Crystal record: Ni5Sn (Cmmm)

This crystal was built from Ni5Si (Cmmm) by replacing Si by Sn.

How was it computed?
Our DFT code relaxed the cell in r2SCAN, with our DFT code's soft PAW datasets, plane waves to 500 eV, Gaussian smearing of 0.1 eV. A copy was also relaxed with the hybrid HSE06 (our DFT code), PBEsol (our DFT code) and the machine-learned potential MACE-MPA-0.

Computing times, on virtual CPUs of a shared AMD EPYC server
Method | k-points | One run
r2SCAN (our DFT code) | 11×11×11 | 1.7 min on 1 CPU
PBEsol (our DFT code) | 11×11×11 | 70 s on 1 CPU
r2SCAN (our DFT code, second run) | 11×11×11 | 57 s on 1 CPU
MS-PBEl (VASP) | 11×11×11 | not given
HSE06 (our DFT code) | 9×9×9 | 47 s on 8 CPUs
MACE-MPA-0 | n/a | under 1 s on 1 CPU
PBEsol+DMFT (w2dynamics) | 10×10×10 | not given
One run is the wall time to compute the 6-atom cell from scratch, at fixed geometry with those k-points, plus any analysis of its bands, orbitals and charges, which differs between methods. DMFT's k-points and times are for primitive cells, which can have fewer atoms, and one run covers its bands and all the iterations of its loop.

The properties listed below are for a state with no moment on Ni. HSE06 tends to make a metal's bands too wide and its moments too large, so a GGA is often nearer to measurement. The density of states is a broadened average over interpolated bands, and can be 20% or more from the value at the Fermi level itself.

Where are the atoms?
The crystal is orthorhombic (Cmmm). Its primitive cell in POSCAR format:
Ni5Sn
1.0
1.8348 -5.3122 0
1.8348 5.3122 0
0 0 3.6379
Sn Ni
1 5
Direct
0.5 0.5 0.5
0 0 0
0.6745 0.3255 0
0.3255 0.6745 0
0.827 0.173 0.5
0.173 0.827 0.5

What does the calculation predict?
Property | r2SCAN | HSE06 | PBEsol | MACE-MPA-0
Formation energy (eV/atom) | −0.024 | 0.021 | −0.111 | −0.086
Volume per atom (Å³) | 11.82 | 11.80 | 11.72 | 12.25
Bulk modulus (GPa) | n/a | n/a | 203 | 172
Density of states at E_F (states/eV per atom) | 1.35 | 0.71 | 1.40 | n/a
Shear modulus (GPa) | n/a | n/a | 74 | 73
Debye temperature from elasticity (K) | n/a | n/a | 407 | 404
Highest phonon at Γ (cm⁻¹) | 268 | 262 | 271 | 245

It has no band gap in r2SCAN, and the states at the Fermi level are mainly Ni d. It has none in HSE06 either. The hybrid HSE12s in our DFT code has no result, as it relaxes the parent to another structure. Dynamical mean-field theory (PBEsol+DMFT in w2dynamics; U = 8.5 eV and J = 0.93 eV on Ni d) describes the paramagnet at 600 K. Such results depend on U and J. The paramagnet is a Fermi liquid. It has a mass enhancement of 1.8 and no large unscreened d moment.

What is known of its stability?
At 0 K, r2SCAN finds no imaginary vibration at the zone centre.